Relaxed structures: CdZn3S4

The amount of As in CdZn3S4 was varied, by putting it in place of one S atom (next to 2 Cd and 2 Zn) in cells of 32, 16 and 8 atoms. In each cell the atoms and the lattice relaxed.

CdZn3S4 (P-4m2), relaxed in vdW-DF3-opt2 (Quantum ESPRESSO):
{"group": "P-4m2", "cell": {"a": 3.878, "c": 11.125}, "sites": [["Cd", "1c", 0.5, 0.5, 0.5], ["S", "2g", 0, 0.5, 0.355], ["S", "2g", 0, 0.5, 0.8814], ["Zn", "1b", 0.5, 0.5, 0], ["Zn", "2e", 0, 0, 0.2373]]}

CdZn3S4 (P-4m2), relaxed in rSCAN (VASP):
{"group": "P-4m2", "cell": {"a": 3.875, "c": 11.115}, "sites": [["Cd", "1c", 0.5, 0.5, 0.5], ["S", "2g", 0, 0.5, 0.3547], ["S", "2g", 0, 0.5, 0.8816], ["Zn", "1b", 0.5, 0.5, 0], ["Zn", "2e", 0, 0, 0.2368]]}

CdZn3S4 (P-4m2), relaxed in r2SCAN0 (our DFT code):
{"group": "P-4m2", "cell": {"a": 3.878, "c": 11.109}, "sites": [["Cd", "1c", 0.5, 0.5, 0.5], ["S", "2g", 0, 0.5, 0.3562], ["S", "2g", 0, 0.5, 0.8811], ["Zn", "1b", 0.5, 0.5, 0], ["Zn", "2e", 0, 0, 0.2378]]}

As substituting for S (next to 2 Cd and 2 Zn) in CdZn3S4 (P-4m2), 6.25% As, relaxed in r2SCAN (our DFT code):
32
Lattice="0 7.6934 0 -7.756 0 0 3.878 3.8467 11.287" pbc="T T T"
Zn -5.817 1.899 0.037
Zn -5.817 5.795 0.037
S -5.817 3.847 1.341
S -1.939 3.847 1.298
S -1.939 7.693 1.337
S -5.817 7.693 1.394
Zn -3.86 3.847 2.64
Zn -0.018 3.847 2.64
Zn -3.859 7.693 2.686
Zn -0.019 7.693 2.686
S -3.848 1.942 3.987
S -0.03 1.942 3.987
S -3.848 5.752 3.987
S -0.03 5.752 3.987
Cd -5.817 5.8 5.563
Cd -1.939 5.775 5.65
Cd -5.817 9.586 5.563
Cd -1.939 9.611 5.65
S 1.939 3.847 7.247
S -1.939 3.847 7.278
S -1.939 7.693 7.295
As 1.939 7.693 7.312
Zn -3.876 3.847 8.597
Zn -0.002 3.847 8.597
Zn -3.838 7.693 8.672
Zn -0.04 7.693 8.672
S -3.857 5.745 9.978
S -0.022 5.745 9.978
S -3.857 9.642 9.978
S -0.022 9.642 9.978
Zn 1.939 5.758 11.271
Zn 1.939 9.629 11.271

As substituting for S (next to 2 Cd and 2 Zn) in CdZn3S4 (P-4m2), 6.25% As, relaxed in PBEsol (our DFT code):
32
Lattice="0 7.6397 0 -7.7063 0 0 3.8532 3.8199 11.2056" pbc="T T T"
Zn -5.78 1.883 0.038
Zn -5.78 5.757 0.038
S -5.78 3.82 1.333
S -1.927 3.82 1.288
S -1.927 7.64 1.33
S -5.78 7.64 1.392
Zn -3.835 3.82 2.623
Zn -0.018 3.82 2.623
Zn -3.832 7.64 2.673
Zn -0.021 7.64 2.673
S -3.822 1.929 3.965
S -0.031 1.929 3.965
S -3.822 5.711 3.965
S -0.031 5.711 3.965
Cd -5.78 5.762 5.521
Cd -5.78 9.518 5.521
Cd -1.927 5.734 5.609
Cd -1.927 9.546 5.609
S -1.927 3.82 7.221
S 1.927 3.82 7.186
S -1.927 7.64 7.234
As 1.927 7.64 7.261
Zn -3.855 3.82 8.527
Zn 0.001 3.82 8.527
Zn -3.806 7.64 8.609
Zn -0.047 7.64 8.609
S -3.831 5.703 9.903
S -0.022 5.703 9.903
S -3.831 9.576 9.903
S -0.022 9.576 9.903
Zn 1.927 5.718 11.187
Zn 1.927 9.562 11.187

As substituting for S (next to 2 Cd and 2 Zn) in CdZn3S4 (P-4m2), 6.25% As, relaxed in HSE06 (our DFT code):
32
Lattice="0 7.7482 0 -7.7974 0 0 3.8987 3.8741 11.3368" pbc="T T T"
Zn -5.848 1.912 0.04
Zn -5.848 5.836 0.04
S -1.949 3.874 1.309
S -1.949 7.748 1.346
S -5.848 3.874 1.352
S -5.848 7.748 1.405
Zn -3.88 3.874 2.663
Zn -0.019 3.874 2.663
Zn -3.878 7.748 2.706
Zn -0.021 7.748 2.706
S -3.867 1.954 4.019
S -0.032 1.954 4.019
S -3.867 5.794 4.019
S -0.032 5.794 4.019
Cd -5.848 1.913 5.58
Cd -5.848 5.836 5.58
Cd -1.949 5.813 5.673
Cd -1.949 9.684 5.673
S -1.949 3.874 7.291
S 1.949 3.874 7.261
S -1.949 7.748 7.305
As 1.949 7.748 7.332
Zn -3.896 3.874 8.624
Zn -0.003 3.874 8.624
Zn -3.847 7.748 8.715
Zn -0.051 7.748 8.715
S -3.877 5.784 10.017
S -0.021 5.784 10.017
S -3.877 9.712 10.017
S -0.021 9.712 10.017
Zn 1.949 5.8 11.322
Zn 1.949 9.696 11.322

As substituting for S (next to 2 Cd and 2 Zn) in CdZn3S4 (P-4m2), 12.5% As, spin-polarized, relaxed in r2SCAN (our DFT code):
16
Lattice="-3.9117 3.8004 0 -3.9117 -3.8004 0 3.9117 0 11.412" pbc="T T T"
Zn -1.956 -1.883 0.01
Zn -1.956 1.883 0.01
S -5.868 0 1.351
S -1.956 0 1.383
Zn -3.924 0 2.668
Zn 0.012 0 2.668
S -3.912 -1.9 4.017
S -3.912 1.9 4.017
Cd -1.956 -1.924 5.624
Cd -1.956 1.924 5.624
S -1.956 0 7.357
As 1.956 0 7.42
Zn -3.874 0 8.743
Zn -0.038 0 8.743
S 0 -1.9 10.124
S 0 1.9 10.124

As substituting for S (next to 2 Cd and 2 Zn) in CdZn3S4 (P-4m2), 12.5% As, spin-polarized, relaxed in PBEsol (our DFT code):
16
Lattice="-3.8893 3.7701 0 -3.8893 -3.7701 0 3.8893 0 11.3301" pbc="T T T"
Zn -1.945 -1.865 0.008
Zn -1.945 1.865 0.008
S -5.834 0 1.342
S -1.945 0 1.379
Zn -3.903 0 2.652
Zn 0.013 0 2.652
S -3.889 -1.885 3.996
S -3.889 1.885 3.996
Cd -1.945 -1.911 5.582
Cd -1.945 1.911 5.582
S -1.945 0 7.296
As 1.945 0 7.37
Zn -3.842 0 8.675
Zn -0.047 0 8.675
S 0 -1.885 10.049
S 0 1.885 10.049

As substituting for S (next to 2 Cd and 2 Zn) in CdZn3S4 (P-4m2), 12.5% As, spin-polarized, relaxed in r2SCAN0 (our DFT code):
16
Lattice="-3.9245 3.7741 0 -3.9245 -3.7741 0 3.9245 0 11.4394" pbc="T T T"
Zn -1.962 -1.869 0.008
Zn -1.962 1.869 0.008
S -5.887 0 1.364
S -1.962 0 1.396
Zn -3.936 0 2.673
Zn 0.012 0 2.673
S -3.924 -1.887 4.042
S -3.924 1.887 4.042
Cd -1.962 -1.909 5.62
Cd -1.962 1.909 5.62
S -1.962 0 7.36
As 1.962 0 7.438
Zn -3.886 0 8.763
Zn -0.038 0 8.763
S 0 -1.887 10.154
S 0 1.887 10.154

As substituting for S (next to 2 Cd and 2 Zn) in CdZn3S4 (P-4m2), 12.5% As, spin-polarized, relaxed in HSE06 (our DFT code):
16
Lattice="-3.9521 3.7988 0 -3.9521 -3.7988 0 3.9521 0 11.4883" pbc="T T T"
Zn -1.976 -1.881 0.008
Zn -1.976 1.881 0.008
S -5.928 0 1.371
S -1.976 0 1.404
Zn -3.964 0 2.687
Zn 0.011 0 2.687
S -3.952 -1.899 4.063
S -3.952 1.899 4.063
Cd -1.976 -1.924 5.641
Cd -1.976 1.924 5.641
S -1.976 0 7.385
As 1.976 0 7.473
Zn -3.91 0 8.797
Zn -0.042 0 8.797
S 0 -1.899 10.196
S 0 1.899 10.196

As substituting for S (next to 2 Cd and 2 Zn) in CdZn3S4 (P-4m2), 25% As, relaxed in r2SCAN (our DFT code):
8
Lattice="3.8666 0 0 0 3.7445 0 0 0 11.8204" pbc="T T T"
Zn 1.933 1.872 0.042
S 1.933 0 1.419
Zn 0 0 2.742
S 0 1.872 4.113
Cd 1.933 1.872 5.747
As 1.933 0 7.636
Zn 0 0 9.138
S 0 1.872 10.535

As substituting for S (next to 2 Cd and 2 Zn) in CdZn3S4 (P-4m2), 25% As, relaxed in PBEsol (our DFT code):
8
Lattice="3.8392 0 0 0 3.7137 0 0 0 11.7556" pbc="T T T"
Zn 1.92 1.857 0.041
S 1.92 0 1.414
Zn 0 0 2.73
S 0 1.857 4.096
Cd 1.92 1.857 5.711
As 1.92 0 7.589
Zn 0 0 9.086
S 0 1.857 10.477

As substituting for S (next to 2 Cd and 2 Zn) in CdZn3S4 (P-4m2), 25% As, relaxed in vdW-DF3-opt2 (Quantum ESPRESSO):
8
Lattice="3.8674 0 0 0 3.7417 0 0 0 11.8569" pbc="T T T"
Zn 1.934 1.871 0.044
S 1.934 0 1.424
Zn 0 0 2.748
S 0 1.871 4.122
Cd 1.934 1.871 5.758
As 1.934 0 7.661
Zn 0 0 9.17
S 0 1.871 10.572

As substituting for S (next to 2 Cd and 2 Zn) in CdZn3S4 (P-4m2), 25% As, relaxed in rSCAN (VASP):
8
Lattice="3.8664 0 0 0 3.7454 0 0 0 11.8148" pbc="T T T"
Zn 1.933 1.873 0.045
S 1.933 0 1.416
Zn 0 0 2.739
S 0 1.873 4.104
Cd 1.933 1.873 5.741
As 1.933 0 7.635
Zn 0 0 9.139
S 0 1.873 10.533
